Relaxed structures: TiZn3

In TiZn3, every Zn atom was replaced by Rh, Pd or Pt. Each began in the structure of TiZn3, and the atoms and the lattice relaxed within its symmetry.

TiPd3 (Pm-3m), held on the lattice of TiZn3, relaxed in r2SCAN:
{"group": "Pm-3m", "cell": {"a": 3.878}, "sites": [["Pd", "3c", 0, 0.5, 0.5], ["Ti", "1a", 0, 0, 0]]}
